Computed properties of AgCu2Al (R-3m)

The starting structure is that of Cu3Al (Fm-3m), with 1/3 of the Cu replaced by Ag in one ordered arrangement.

We optimised the atoms and lattice with plane-wave PBE in Quantum ESPRESSO, keeping the symmetry. For comparison we relaxed it with the machine-learned potential PET-MAD-S 1.6.

Computing times, on virtual CPUs of a shared server
Method | k-points | One run
PBE (Quantum ESPRESSO) | 11×11×11 | 3.4 min on 16 CPUs
r2SCAN (VASP) | 11×11×11 | not given
PET-MAD-S 1.6 | n/a | under 1 s on 1 CPU
One run is the wall time to compute the 8-atom cell from scratch, at fixed geometry with those k-points, plus any analysis of its bands, orbitals and charges, which differs between methods.

A machine-learned potential finds that this structure, once disturbed, distorts and gains at least 25 meV per atom. The density of states is a broadened average over interpolated bands, and can be 20% or more from the value at the Fermi level itself.

The crystal is trigonal (R-3m). Its primitive cell in extended XYZ format, in Å:
8
Lattice="2.1474 3.7194 0 -2.1474 3.7194 0 0 -2.4796 7.0431" pbc="T T T"
Al 0 0 0
Al 0 2.48 3.522
Cu 0 0 5.079
Cu 0 4.959 4.445
Cu 0 4.959 1.964
Cu 0 0 2.598
Ag 0 2.48 6.162
Ag 0 2.48 0.881

Property | PBE | PET-MAD-S 1.6
Formation energy (eV/atom) | −0.076 | −0.065
Volume per atom (Å³) | 14.06 | 13.55
Bulk modulus (GPa) | n/a | 123
Density of states at E_F (states/eV per atom) | 0.28 | n/a
Highest phonon at Γ (cm⁻¹) | n/a | 298

It has no band gap in PBE.

At 0 K, PET-MAD-S 1.6 finds it unstable, with imaginary vibration in a supercell of 32 atoms (down to 32i cm⁻¹).